Relaxed structures: Y4CoAg

Films of Y4CoAg were cut with (001), (010), (100) or (110) faces. Each has the bulk's composition, and bare surfaces. Indices refer to the conventional cell of the ordered crystal (C2/c). The in-plane lattice was held at the bulk's, and all atoms relaxed.

The (001) surface of Y4CoAg (C2/c), 11.6 Å film, relaxed in PBEsol:
24
Lattice="7.361 -0.0008 0 -2.5708 6.8975 0 0 0 24.2021" pbc="T T F"
Y -0.06 6.559 6.668
Y 0.348 2.29 6.942
Ag 3.552 2.337 7.734
Co -2.344 6.822 7.767
Y 2.167 4.731 8.737
Y 5.648 4.543 8.909
Y 5.726 1.037 9.332
Y 1.791 0.815 9.749
Ag 0.408 3.357 10.723
Co 4.066 5.877 10.652
Y 3.516 3.174 11.584
Y 1.778 6.051 11.893
Y -1.324 5.201 12.309
Y 6.87 1.18 12.618
Ag 2.617 0.997 13.479
Co 3.749 5.374 13.55
Y 1.234 3.539 14.453
Y 4.66 3.316 14.87
Y 2.167 6.708 15.293
Y -1.713 6.521 15.465
Co 2.798 4.43 16.435
Ag -0.528 2.017 16.468
Y 2.676 2.065 17.26
Y 0.513 4.693 17.534

The (010) surface of Y4CoAg (C2/c), 12.1 Å film, relaxed in PBEsol:
24
Lattice="6.0083 -0.0001 0 -2.1626 8.1138 0 0 0 23.0564" pbc="T T F"
Y 1.942 3.072 6.442
Y -1.1 5.042 6.442
Ag 1.502 0 7.05
Y 5.007 1.773 7.622
Y 1.843 6.34 7.622
Co 0.421 4.057 8.377
Co 3.425 4.057 8.394
Y 2.016 1.652 9.501
Y -1.174 6.462 9.501
Ag 4.506 0 10.061
Y 4.923 3.284 10.545
Y 1.927 4.83 10.545
Y 0.004 0.773 12.512
Y 0.838 7.341 12.512
Ag 0.421 4.057 12.995
Y 2.912 2.405 13.555
Y 3.938 5.709 13.555
Co 1.502 0 14.662
Co 4.506 0 14.679
Y -0.08 2.284 15.435
Y 0.922 5.83 15.435
Ag 3.425 4.057 16.007
Y 2.985 0.985 16.614
Y 3.865 7.129 16.614

The (100) surface of Y4CoAg (C2/c), 8.1 Å film, relaxed in PBEsol (doubtful: the cells may differ in a second way, such as a distortion that only some of them made, so their differences needn't come from the stated change):
24
Lattice="12.0925 0 0 0 6.0083 0 0 0 20.3608" pbc="T T F"
Y 4.761 0.792 6.977
Y 7.332 3.797 6.977
Ag 1.908 2.269 7.104
Ag 10.185 5.273 7.104
Y 10.912 2.286 7.697
Y 1.181 5.29 7.697
Co 6.026 2.266 8.621
Co 6.067 5.27 8.621
Y 8.086 0.774 8.784
Y 4.006 3.779 8.784
Y 1.276 2.022 9.939
Y 10.816 5.026 9.939
Y 4.77 0.743 10.422
Y 7.323 3.747 10.422
Y 10.052 1.99 11.577
Y 2.04 4.994 11.577
Co 0.021 0.499 11.74
Co 12.072 3.503 11.74
Y 7.227 0.479 12.664
Y 4.866 3.483 12.664
Ag 4.139 0.496 13.257
Ag 7.954 3.5 13.257
Y 1.286 1.972 13.383
Y 10.807 4.976 13.383

The (110) surface of Y4CoAg (C2/c), 13.5 Å film, relaxed in PBEsol:
24
Lattice="6.0083 -0.0001 0 -1.0813 7.2812 0 0 0 24.849" pbc="T T F"
Y 3.861 3.988 6.619
Ag 3.896 1.005 6.825
Y 0.907 5.817 7.086
Y 0.867 2.251 7.588
Co -0.567 4.361 8.734
Co 2.299 4.372 8.768
Y 3.891 6.508 8.823
Y 3.831 2.355 9.587
Y 0.768 6.624 10.346
Y 0.835 3.286 10.803
Ag 5.495 0.755 11.633
Y 3.746 4.996 11.821
Y 2.865 1.29 13.028
Ag 1.116 5.531 13.216
Y -0.233 2.999 14.046
Y 4.761 6.943 14.503
Y 2.779 3.931 15.262
Y 1.639 7.058 16.026
Co 1.169 1.925 16.115
Co 4.311 1.913 16.081
Y -0.265 4.034 17.261
Y 5.704 0.468 17.763
Ag 2.715 5.28 18.024
Y 2.749 2.298 18.23
